Relaxed structures: Mo3Si

In Mo3Si, one Mo atom in 24 was replaced by In, Au or Bi. All runs used one cell of 32 atoms, in which the atoms and the lattice relaxed.

In substituting for Mo in Mo3Si (Pm-3n), 1 in 24, relaxed in r2SCAN:
{"group": "I-4m2", "cell": {"a": 9.795, "c": 9.849}, "sites": [["In", "2a", 0, 0, 0], ["Mo", "2b", 0, 0, 0.5], ["Mo", "2c", 0, 0.5, 0.25], ["Mo", "2d", 0, 0.5, 0.75], ["Mo", "4e", 0, 0, 0.2582], ["Mo", "4f", 0, 0.5, 0.0012], ["Mo", "16j", 0.1251, 0.2499, 0.6245], ["Mo", "16j", 0.1259, 0.2511, 0.1264], ["Si", "8i", 0, 0.2501, 0.3758], ["Si", "8i", 0, 0.2542, 0.8717]]}

In substituting for Mo in Mo3Si (Pm-3n), 1 in 24, relaxed in PBEsol:
{"group": "I-4m2", "cell": {"a": 9.748, "c": 9.803}, "sites": [["In", "2a", 0, 0, 0], ["Mo", "2b", 0, 0, 0.5], ["Mo", "2c", 0, 0.5, 0.25], ["Mo", "2d", 0, 0.5, 0.75], ["Mo", "4e", 0, 0, 0.2582], ["Mo", "4f", 0, 0.5, 0.0012], ["Mo", "16j", 0.125, 0.2499, 0.6244], ["Mo", "16j", 0.1257, 0.2511, 0.1265], ["Si", "8i", 0, 0.25, 0.3756], ["Si", "8i", 0, 0.2543, 0.8715]]}

Au substituting for Mo in Mo3Si (Pm-3n), 1 in 24, relaxed in r2SCAN:
{"group": "I-4m2", "cell": {"a": 9.766, "c": 9.849}, "sites": [["Au", "2a", 0, 0, 0], ["Mo", "2b", 0, 0, 0.5], ["Mo", "2c", 0, 0.5, 0.25], ["Mo", "2d", 0, 0.5, 0.75], ["Mo", "4e", 0, 0, 0.2602], ["Mo", "4f", 0, 0.5, 0.0001], ["Mo", "16j", 0.1248, 0.2505, 0.625], ["Mo", "16j", 0.1257, 0.2513, 0.1268], ["Si", "8i", 0, 0.251, 0.8736], ["Si", "8i", 0, 0.2511, 0.3765]]}

Au substituting for Mo in Mo3Si (Pm-3n), 1 in 24, relaxed in PBEsol:
{"group": "I-4m2", "cell": {"a": 9.719, "c": 9.803}, "sites": [["Au", "2a", 0, 0, 0], ["Mo", "2b", 0, 0, 0.5], ["Mo", "2c", 0, 0.5, 0.25], ["Mo", "2d", 0, 0.5, 0.75], ["Mo", "4e", 0, 0, 0.2601], ["Mo", "4f", 0, 0.5, 0.0001], ["Mo", "16j", 0.1248, 0.2505, 0.6249], ["Mo", "16j", 0.1255, 0.2513, 0.1269], ["Si", "8i", 0, 0.2509, 0.8734], ["Si", "8i", 0, 0.251, 0.3764]]}

Bi substituting for Mo in Mo3Si (Pm-3n), 1 in 24, relaxed in r2SCAN:
{"group": "I-4m2", "cell": {"a": 9.845, "c": 9.861}, "sites": [["Bi", "2a", 0, 0, 0], ["Mo", "2b", 0, 0, 0.5], ["Mo", "2c", 0, 0.5, 0.25], ["Mo", "2d", 0, 0.5, 0.75], ["Mo", "4e", 0, 0, 0.258], ["Mo", "4f", 0, 0.5, 0.0022], ["Mo", "16j", 0.1251, 0.2501, 0.6236], ["Mo", "16j", 0.1264, 0.2553, 0.1271], ["Si", "8i", 0, 0.2489, 0.3746], ["Si", "8i", 0, 0.2606, 0.869]]}

Bi substituting for Mo in Mo3Si (Pm-3n), 1 in 24, relaxed in PBEsol:
{"group": "I-4m2", "cell": {"a": 9.796, "c": 9.818}, "sites": [["Bi", "2a", 0, 0, 0], ["Mo", "2b", 0, 0, 0.5], ["Mo", "2c", 0, 0.5, 0.25], ["Mo", "2d", 0, 0.5, 0.75], ["Mo", "4e", 0, 0, 0.2581], ["Mo", "4f", 0, 0.5, 0.0022], ["Mo", "16j", 0.125, 0.2501, 0.6236], ["Mo", "16j", 0.1262, 0.2552, 0.1272], ["Si", "8i", 0, 0.2489, 0.3746], ["Si", "8i", 0, 0.2605, 0.8689]]}
